Bi6Se3O14I2 (P-1)

This crystal was modelled from Bi6Se3O14Br2 (P-1) by replacing Br by I.

How was it computed?
Structure relaxed by HSE06 in our DFT code. Relaxed separately: r2SCAN (our DFT code).

Computing times, on virtual CPUs of a shared AMD EPYC server
Method | k-points | One run
HSE06 (our DFT code) | 3×2×2 | 1.9 min on 8 CPUs
r2SCAN (our DFT code) | 3×2×2 | 80 s on 4 CPUs
r2SCAN+rVV10 (our DFT code) | 3×2×2 | 41 s on 6 CPUs
HLE17 (VASP) | 3×2×2 | not given
sX-LDA (VASP) | 2×1×1 | not given
One run is the wall time to compute the 50-atom cell from scratch, at fixed geometry with those k-points, plus any analysis of its bands, orbitals and charges, which differs between methods.

A machine-learned potential finds that this structure, once disturbed, distorts and gains at least 12 meV per atom. The last HSE06 run on this cell left a force of 0.14 eV/Å, so it isn't at rest in the electronic state that this run found. Spin-orbit coupling is left out of the properties listed below, though the crystal holds Bi and I. The formation energy's elemental references include the I2 molecule.

What does the calculation predict?
Method | Band gap (eV) | Formation energy (eV/atom) | Volume per atom (Å³)
HSE06 | 3.72 | −1.014 | 18.65
r2SCAN | 3.18 | −1.148 | 18.33

Local-orbital LDA in the program CP2K has no result, as its relaxation didn't settle in 14 steps.

What is known of its stability?
At 0 K, PBEsol in our DFT code finds no imaginary vibration at the zone centre.

Where are the atoms?
The crystal is triclinic (P-1). Its primitive cell in extended XYZ format, in Å:
50
Lattice="7.1529 -0.0564 0.0363 2.2328 11.2927 0.2833 1.755 4.9753 11.6554" pbc="T T T"
O 7.138 6.736 3.634
O 4.003 9.476 8.341
O 3.845 8.924 3.287
O 7.295 7.287 8.688
O 8.395 5.772 10.822
O 2.746 10.439 1.153
O 9.065 9.125 5.195
O 2.076 7.086 6.78
O 6.485 8.751 6.619
O 4.656 7.461 5.356
O 4.385 1.236 0.625
O 6.756 14.976 11.35
O 4.668 10.616 5.294
O 6.473 5.595 6.681
O 8.693 8.004 2.016
O 2.448 8.207 9.959
O 6.151 8.218 1.714
O 4.99 7.994 10.261
O 7.434 11.037 2.782
O 3.707 5.175 9.193
O 4.873 11.611 2.52
O 6.268 4.6 9.455
O 9.747 11.767 6.457
O 1.393 4.444 5.518
O 5.066 13.734 6.718
O 6.075 2.477 5.257
O 7.19 11.58 6.418
O 3.95 4.632 5.557
Se 4.148 1.056 2.322
Se 6.993 15.156 9.653
Se 2.754 3.499 5.122
Se 8.386 12.713 6.853
Se 7.305 7.013 1.951
Se 3.835 9.199 10.024
I 7.153 11.009 9.93
I 3.987 5.203 2.045
I 3.645 13.243 9.985
I 7.495 2.969 1.99
Bi 5.907 8.966 4.447
Bi 5.233 7.245 7.528
Bi 2.896 10.773 4.048
Bi 8.244 5.439 7.927
Bi 2.661 7.205 4.62
Bi 8.479 9.007 7.355
Bi 7.811 10.444 0.428
Bi 3.329 5.767 11.547
Bi 3.715 8.431 1.156
Bi 7.426 7.78 10.819
Bi 4.985 11.544 7.188
Bi 6.155 4.668 4.787